Relaxed structures: Pd5Ag

In Pd5Ag, every Ag atom was replaced by Cu, Zn, Au or Hg. Each began in the structure of Pd5Ag, and the atoms and the lattice relaxed within its symmetry.

Pd5Ag (P4/mmm), relaxed in r2SCAN (VASP):
{"group": "P4/mmm", "cell": {"a": 2.779, "c": 11.915}, "sites": [["Ag", "1d", 0.5, 0.5, 0.5], ["Pd", "1a", 0, 0, 0], ["Pd", "2g", 0, 0, 0.3267], ["Pd", "2h", 0.5, 0.5, 0.1628]]}

Pd5Ag (P4/mmm), relaxed in PBEsol (VASP):
{"group": "P4/mmm", "cell": {"a": 2.752, "c": 11.765}, "sites": [["Ag", "1d", 0.5, 0.5, 0.5], ["Pd", "1a", 0, 0, 0], ["Pd", "2g", 0, 0, 0.3269], ["Pd", "2h", 0.5, 0.5, 0.1631]]}

Pd5Cu (P4/mmm), relaxed in r2SCAN (VASP):
{"group": "P4/mmm", "cell": {"a": 2.755, "c": 11.408}, "sites": [["Cu", "1d", 0.5, 0.5, 0.5], ["Pd", "1a", 0, 0, 0], ["Pd", "2g", 0, 0, 0.3472], ["Pd", "2h", 0.5, 0.5, 0.1728]]}

Pd5Zn (P4/mmm), relaxed in PBEsol (VASP):
{"group": "P4/mmm", "cell": {"a": 2.774, "c": 11.125}, "sites": [["Pd", "1a", 0, 0, 0], ["Pd", "2g", 0, 0, 0.347], ["Pd", "2h", 0.5, 0.5, 0.1715], ["Zn", "1d", 0.5, 0.5, 0.5]]}

Pd5Au (P4/mmm), relaxed in r2SCAN (VASP):
{"group": "P4/mmm", "cell": {"a": 2.807, "c": 11.727}, "sites": [["Au", "1d", 0.5, 0.5, 0.5], ["Pd", "1a", 0, 0, 0], ["Pd", "2g", 0, 0, 0.3258], ["Pd", "2h", 0.5, 0.5, 0.1621]]}

Pd5Au (P4/mmm), relaxed in PBEsol (VASP):
{"group": "P4/mmm", "cell": {"a": 2.773, "c": 11.642}, "sites": [["Au", "1d", 0.5, 0.5, 0.5], ["Pd", "1a", 0, 0, 0], ["Pd", "2g", 0, 0, 0.3261], ["Pd", "2h", 0.5, 0.5, 0.1625]]}

Pd5Hg (P4/mmm), relaxed in PBEsol (VASP):
{"group": "P4/mmm", "cell": {"a": 2.876, "c": 11.155}, "sites": [["Hg", "1d", 0.5, 0.5, 0.5], ["Pd", "1a", 0, 0, 0], ["Pd", "2g", 0, 0, 0.3222], ["Pd", "2h", 0.5, 0.5, 0.1594]]}

Pd5Cu (P4/mmm), held on the lattice of Pd5Ag, relaxed in r2SCAN (VASP):
{"group": "P4/mmm", "cell": {"a": 2.779, "c": 11.915}, "sites": [["Cu", "1d", 0.5, 0.5, 0.5], ["Pd", "1a", 0, 0, 0], ["Pd", "2g", 0, 0, 0.3468], ["Pd", "2h", 0.5, 0.5, 0.1728]]}

Pd5Cu (P4/mmm), held on the lattice of Pd5Ag, relaxed in PBEsol (VASP):
{"group": "P4/mmm", "cell": {"a": 2.752, "c": 11.764}, "sites": [["Cu", "1d", 0.5, 0.5, 0.5], ["Pd", "1a", 0, 0, 0], ["Pd", "2g", 0, 0, 0.3449], ["Pd", "2h", 0.5, 0.5, 0.172]]}
